Relaxed structures: MnB2VO6

In MnB2VO6, one V atom in 4 was replaced by In or Sb. All runs used one cell of 40 atoms, in which the atoms and the lattice relaxed.

MnB2VO6 (R-3), spin-polarized, relaxed in PBE:
{"group": "R-3", "cell": {"a": 4.672, "c": 14.784}, "sites": [["B", "6c", 0, 0, 0.2458], ["Mn", "3a", 0, 0, 0], ["O", "18f", 0.0173, 0.7125, 0.2463], ["V", "3b", 0, 0, 0.5]]}

In substituting for V in MnB2VO6 (R-3), 1 in 4, spin-polarized, relaxed in PBE:
{"group": "R-3", "cell": {"a": 9.39, "c": 14.949}, "sites": [["B", "6c", 0, 0, 0.2434], ["B", "18f", 0.0058, 0.4992, 0.7509], ["In", "3b", 0, 0, 0.5], ["Mn", "3a", 0, 0, 0], ["Mn", "9e", 0, 0.5, 0], ["O", "18f", 0.0078, 0.6476, 0.7567], ["O", "18f", 0.0091, 0.1829, 0.0857], ["O", "18f", 0.0104, 0.1526, 0.7559], ["O", "18f", 0.021, 0.8296, 0.5898], ["V", "9d", 0, 0.5, 0.5]]}

Sb substituting for V in MnB2VO6 (R-3), 1 in 4, spin-polarized, relaxed in PBE:
40
Lattice="4.7183 -2.7248 5.0251 0.0005 -5.4483 -5.0248 4.7177 2.724 -5.025" pbc="T T T"
V 7.072 -4.084 -7.531
B 4.713 -2.721 -6.371
O 3.95 -3.883 -6.348
O 6.099 -2.8 -6.348
O 4.087 -1.48 -6.348
Mn 4.713 -5.446 -5.019
Mn 9.431 -5.446 -5.019
Mn 7.071 -1.36 -5.019
O 2.992 -5.33 -3.691
O 7.706 -5.324 -3.713
B 2.326 -4.129 -3.684
B 7.125 -4.085 -3.684
O 0.963 -4.013 -3.714
O 5.71 -4.017 -3.691
O 3.093 -2.939 -3.691
O 7.831 -2.908 -3.69
O 5.335 -1.211 -3.691
B 4.687 0.049 -3.684
O 3.315 0.073 -3.691
O 5.47 1.171 -3.712
V 7.072 -6.808 -2.506
Sb 4.713 -2.722 -2.506
V 9.431 -2.722 -2.506
O 3.955 -6.614 -1.301
B 4.738 -5.492 -1.329
O 6.11 -5.516 -1.322
O 4.09 -4.233 -1.322
O 1.594 -2.535 -1.323
O 6.332 -2.505 -1.322
B 2.3 -1.358 -1.329
O 3.715 -1.427 -1.322
O 8.462 -1.431 -1.299
B 7.099 -1.314 -1.328
O 1.719 -0.12 -1.299
O 6.433 -0.114 -1.322
Mn 7.072 -4.084 0.006
O 5.338 -3.963 1.335
O 3.326 -2.643 1.335
O 5.475 -1.56 1.335
B 4.713 -2.722 1.358
